Computed properties of MgMnIrPt (F-43m)

This crystal was derived from MgMnRhPt (F-43m) by replacing Rh by Ir.

The geometry is from r2SCAN (our DFT code, 500 eV cutoff) under symmetry constraints. Values from the hybrid HSE06 (our DFT code) and PBEsol (our DFT code) follow a separate relaxation.

Computing times, on virtual CPUs of a shared AMD EPYC server
Method | k-points | One run
r2SCAN (our DFT code) | 11×11×11 | 37 s on 1 CPU
PBEsol (our DFT code) | 11×11×11 | 27 s on 1 CPU
rMS-RPBEl (VASP) | 11×11×11 | not given
r2SCAN+rVV10 (our DFT code) | 11×11×11 | 87 s on 1 CPU
HSEsol (our DFT code) | 9×9×9 | 58 s on 8 CPUs
HSE06 (our DFT code) | 9×9×9 | 39 s on 8 CPUs
RPA@PBEsol (VASP) | n/a | not given
PBEsol+DMFT (w2dynamics) | 16×16×16 | not given
One run is the wall time to compute the 4-atom cell from scratch, at fixed geometry with those k-points, plus any analysis of its bands, orbitals and charges, which differs between methods. The RPA's time for a cell covers about twenty starts of its program, on the primitive cell and several k-meshes, which count as one run. DMFT's k-points and times are for primitive cells, which can have fewer atoms, and one run covers its bands and all the iterations of its loop.

r2SCAN tends to overstate a metal's moments. The formation energy's elemental references include antiferromagnetic fcc Mn. HSE06 tends to make a metal's bands too wide and its moments too large, so a GGA is often nearer to measurement. The density of states is a broadened average over interpolated bands, and can be 20% or more from the value at the Fermi level itself. Bulk MgMnIrPt was computed with parallel spins. At its relaxed geometry under PBEsol, one antiparallel start ends about 20 meV per magnetic atom lower, so the moment, gap and stability given are not the ground state's.

Property | Method and value
Formation energy (eV/atom) | r2SCAN gives −0.556, HSE06 gives −0.615, PBEsol gives −0.310
Spin moment per atom (μB) | r2SCAN gives 1.11, HSE06 gives 1.18, PBEsol gives 1.02
Volume per atom (Å³) | r2SCAN gives 14.67, HSE06 gives 14.87, PBEsol gives 14.23
Bulk modulus (GPa) | r2SCAN gives 167, HSE06 gives 162, PBEsol gives 184
Density of states at E_F (states/eV per atom) | r2SCAN gives 0.52, HSE06 gives 0.29, PBEsol gives 0.60

It has no band gap in r2SCAN, and the states at the Fermi level are mainly Ir d and Mn d. It has none in HSEsol or HSE06 either. Dynamical mean-field theory (PBEsol+DMFT in w2dynamics; U = 6 eV and J = 0.76 eV on Mn d) describes the paramagnet at 600 K. Such results depend on U and J. The paramagnet is a bad metal, in which d electrons of Mn scatter too strongly to form quasiparticles, so it has no mass enhancement. It has unscreened d moments of up to 3.9 μB.

At 0 K, PBEsol finds no imaginary vibration at the zone centre. The RPA's numerical error is about 5 meV per atom in a crystal with a clear gap and 15 in one without (40 in a magnetic metal), or at times three times that, so it doesn't resolve smaller differences. Its formation energies count from magnetic elements whose own energies can be 0.1 to 0.2 eV per atom off. In RPA@PBEsol (VASP), at the r2SCAN geometry and so with some strain energy, this crystal's formation energy from the elements is −0.466 eV/atom.

The crystal is cubic (F-43m). Its primitive cell in extended XYZ format, in Å:
4
Lattice="0 3.0841 3.0841 3.0841 0 3.0841 3.0841 3.0841 0" pbc="T T T"
Mg 0 0 0
Mn 3.084 3.084 3.084
Ir 4.626 4.626 4.626
Pt 1.542 1.542 1.542